Relaxed structures: W3MoSe4Te4

In W3MoSe4Te4, every W atom was replaced by Zr or Sn. Each began in the structure of W3MoSe4Te4, and the atoms and the lattice relaxed within its symmetry.

Zr3MoSe4Te4 (P3m1), held on the lattice of W3MoSe4Te4, relaxed in rev-vdW-DF2 (VASP):
{"group": "P3m1", "cell": {"a": 3.417, "c": 27.207}, "sites": [["Mo", "1a", 0, 0, 0.6379], ["Se", "1a", 0, 0, 0.8016], ["Se", "1c", "2/3", "1/3", 0.0559], ["Se", "1c", "2/3", "1/3", 0.1858], ["Se", "1c", "2/3", "1/3", 0.697], ["Te", "1a", 0, 0, 0.295], ["Te", "1a", 0, 0, 0.4522], ["Te", "1a", 0, 0, 0.9455], ["Te", "1c", "2/3", "1/3", 0.5693], ["Zr", "1a", 0, 0, 0.1208], ["Zr", "1c", "2/3", "1/3", 0.3741], ["Zr", "1c", "2/3", "1/3", 0.865]]}
